Relaxed structures: Sb2RuFeO6

In Sb2RuFeO6, every Ru atom was replaced by Al or Ti. Each began in the structure of Sb2RuFeO6, and the atoms and the lattice relaxed within its symmetry.

Sb2RuFeO6 (Pmm2), spin-polarized, unstable to distortion according to a learned potential, relaxed in PBEsol (VASP) (doubtful):
{"group": "Pmm2", "cell": {"a": 3.675, "b": 7.456, "c": 4.65}, "sites": [["Fe", "1b", 0, 0.5, 0.4954], ["O", "1a", 0, 0, 0.1493], ["O", "1b", 0, 0.5, 0.1028], ["O", "1c", 0.5, 0, 0.6933], ["O", "1d", 0.5, 0.5, 0.6788], ["O", "2g", 0, 0.2515, 0.6739], ["Ru", "1a", 0, 0, 0.5456], ["Sb", "2h", 0.5, 0.2707, 0.9514]]}

Sb2AlFeO6 (Pmm2), held on the lattice of Sb2RuFeO6, spin-polarized, relaxed in PBEsol (VASP):
{"group": "Pmm2", "cell": {"a": 3.675, "b": 7.456, "c": 4.65}, "sites": [["Al", "1a", 0, 0, 0.5295], ["Fe", "1b", 0, 0.5, 0.5175], ["O", "1a", 0, 0, 0.1506], ["O", "1b", 0, 0.5, 0.1346], ["O", "1c", 0.5, 0, 0.665], ["O", "1d", 0.5, 0.5, 0.6876], ["O", "2g", 0, 0.2389, 0.6729], ["Sb", "2h", 0.5, 0.2451, 0.9427]]}
